Relaxed structures: CdHgS2

In CdHgS2, one S atom in 16 (site 2 of 2) was replaced by P or Se. All runs used one cell of 32 atoms, in which the atoms and the lattice relaxed.

P substituting for S (site 2 of 2) in CdHgS2 (Pna21), 1 in 16, relaxed in r2SCAN:
32
Lattice="-7.2229 -0.0412 -6.8496 7.2048 0.0212 -6.8302 -0.045 -8.3366 -6.8522" pbc="T T T"
Cd -0.662 -5.2 -17.159
P 0.602 -7.236 -16.348
Hg 0.566 -7.277 -13.93
Hg 4.125 -5.274 -13.661
Hg -2.99 -5.213 -13.69
Cd 0.555 -3.163 -13.666
S -4.217 -7.336 -12.883
S 2.923 -7.318 -12.756
S -0.611 -5.241 -12.775
S 2.965 -3.125 -12.835
S -0.664 -1.107 -12.821
Cd -4.216 -7.326 -10.334
Hg -4.269 -3.206 -10.277
Hg 2.942 -3.119 -10.259
Cd 2.97 -7.317 -10.208
Cd -0.62 -5.221 -10.236
Hg -0.581 -0.876 -10.18
S 0.569 -7.294 -9.375
S -3.021 -5.269 -9.414
S 4.175 -5.213 -9.416
S -6.676 -3.171 -9.396
S 0.54 -3.129 -9.408
S -3.038 -1.13 -9.407
S 4.187 -1.046 -9.388
Cd 0.57 -3.11 -6.862
Cd -2.986 -1.099 -6.856
Hg 0.546 -7.349 -6.782
Cd 4.176 -1.013 -6.828
S -0.639 -5.188 -6.025
S 2.966 -3.109 -6.001
S -0.601 -1.028 -5.986
Hg -0.598 -1.006 -3.445

P substituting for S (site 2 of 2) in CdHgS2 (Pna21), 1 in 16, relaxed in PBEsol:
32
Lattice="-7.1546 -0.0329 -6.7858 7.1391 0.0176 -6.7692 -0.0369 -8.2588 -6.7869" pbc="T T T"
Cd -0.646 -5.16 -16.993
P 0.597 -7.174 -16.186
Hg 0.566 -7.22 -13.774
Hg -2.963 -5.161 -13.563
Hg 4.1 -5.215 -13.543
Cd 0.555 -3.13 -13.545
S -4.169 -7.261 -12.757
S -0.601 -5.19 -12.663
S 2.942 -3.095 -12.717
S -0.649 -1.087 -12.71
S 2.906 -7.245 -12.644
Cd -4.182 -7.251 -10.228
Hg -4.223 -3.161 -10.178
Hg 2.924 -3.09 -10.166
Cd 2.953 -7.244 -10.119
Cd -0.609 -5.171 -10.147
Hg -0.57 -0.891 -10.109
S 0.572 -7.225 -9.291
S -2.989 -5.21 -9.329
S 4.141 -5.16 -9.327
S -6.608 -3.136 -9.312
S 0.541 -3.098 -9.322
S -3.003 -1.105 -9.322
S 4.148 -1.033 -9.303
Cd 0.568 -3.079 -6.797
Cd -2.959 -1.082 -6.794
Cd 4.139 -1.004 -6.767
Hg 0.555 -7.266 -6.726
S -0.627 -5.139 -5.965
S 2.944 -3.081 -5.943
S -0.595 -1.019 -5.924
Hg -0.596 -1.003 -3.401

Se substituting for S (site 2 of 2) in CdHgS2 (Pna21), 1 in 16, relaxed in r2SCAN:
32
Lattice="-7.2579 0.0007 -6.8278 7.259 0.0003 -6.8291 0.0008 -8.3691 -6.8278" pbc="T T T"
Cd -0.658 -5.16 -17.113
Se 0.614 -7.305 -16.241
Hg -2.997 -5.214 -13.67
Hg 4.215 -5.238 -13.663
Cd 0.612 -3.152 -13.659
Hg 0.606 -7.334 -13.578
S -0.619 -1.071 -12.852
S -4.199 -7.332 -12.829
S 3.047 -7.338 -12.769
S -0.594 -5.21 -12.769
S 3.016 -3.124 -12.829
Cd -4.154 -7.325 -10.283
Hg -4.252 -3.165 -10.26
Hg 3.002 -3.118 -10.256
Hg -0.659 -1.099 -10.283
Cd 3.033 -7.327 -10.215
Cd -0.591 -5.232 -10.216
S 0.626 -7.304 -9.385
S -3 -5.237 -9.408
S 4.219 -5.222 -9.413
S 0.595 -3.15 -9.38
S -6.662 -3.145 -9.38
S -3.058 -1.059 -9.385
S 4.239 -1.042 -9.385
Hg 0.614 -7.325 -6.79
Cd 0.61 -3.128 -6.831
Cd -3.008 -1.056 -6.835
Cd 4.225 -1.041 -6.834
S -0.604 -5.208 -6
S 3.016 -3.126 -6.002
S -0.618 -1.073 -5.962
Hg -0.587 -1.03 -3.381

Se substituting for S (site 2 of 2) in CdHgS2 (Pna21), 1 in 16, relaxed in PBEsol:
32
Lattice="-7.1918 0.0007 -6.7676 7.1928 0.0003 -6.7687 0.0008 -8.293 -6.7675" pbc="T T T"
Cd -0.651 -5.114 -16.962
Se 0.609 -7.24 -16.095
Hg 0.603 -7.265 -13.453
Hg -2.971 -5.167 -13.547
Hg 4.181 -5.187 -13.542
Cd 0.605 -3.123 -13.539
S -4.162 -7.265 -12.717
S 3.021 -7.268 -12.658
S -0.59 -5.163 -12.657
S 2.988 -3.097 -12.714
S -0.614 -1.06 -12.737
Cd -4.114 -7.257 -10.193
Hg -4.214 -3.134 -10.167
Hg 2.976 -3.093 -10.165
Hg -0.654 -1.092 -10.193
Cd 3.006 -7.259 -10.127
Cd -0.585 -5.186 -10.127
S 0.62 -7.241 -9.302
S -2.973 -5.187 -9.323
S 4.181 -5.174 -9.327
S -6.601 -3.115 -9.298
S 0.59 -3.121 -9.298
S -3.03 -1.049 -9.303
S 4.199 -1.034 -9.303
Cd 0.603 -3.098 -6.771
Cd -2.982 -1.046 -6.775
Cd 4.185 -1.033 -6.774
Hg 0.61 -7.26 -6.734
S -0.598 -5.162 -5.948
S 2.988 -3.099 -5.948
S -0.613 -1.061 -5.908
Hg -0.586 -1.023 -3.352
